Relaxed structures: HfZrN2

The Zr and Hf atoms of HfZrN2 were arranged in different patterns on the sites that they share. All patterns used one cell of 16 atoms with 8 of these sites, and the atoms and the lattice relaxed.

HfZrN2 (Amm2), relaxed in PBEsol (Quantum ESPRESSO):
{"group": "Amm2", "cell": {"a": 5.415, "b": 3.143, "c": 5.444}, "sites": [["Hf", "2b", 0.5, 0, 0.6668], ["N", "4c", 0.2535, 0, 0], ["Zr", "2a", 0, 0, 0.3332]]}
